Relaxed structures: SiGe

In SiGe, every Ge atom was replaced by C or Sn. Each began in the structure of SiGe, and the atoms and the lattice relaxed within its symmetry.

SiGe (P3m1), relaxed in PBEsol (VASP):
{"group": "P3m1", "cell": {"a": 3.92, "c": 9.585}, "sites": [["Ge", "1b", "1/3", "2/3", 0.8315], ["Ge", "1c", "2/3", "1/3", 0.1643], ["Ge", "1c", "2/3", "1/3", 0.4207], ["Si", "1a", 0, 0, 0.5035], ["Si", "1a", 0, 0, 0.7481], ["Si", "1b", "1/3", "2/3", 0.0818]]}

SiSn (P3m1), relaxed in PBEsol (VASP):
{"group": "P3m1", "cell": {"a": 4.24, "c": 10.359}, "sites": [["Si", "1a", 0, 0, 0.5156], ["Si", "1a", 0, 0, 0.7418], ["Si", "1b", "1/3", "2/3", 0.0759], ["Sn", "1b", "1/3", "2/3", 0.8253], ["Sn", "1c", "2/3", "1/3", 0.1593], ["Sn", "1c", "2/3", "1/3", 0.4321]]}
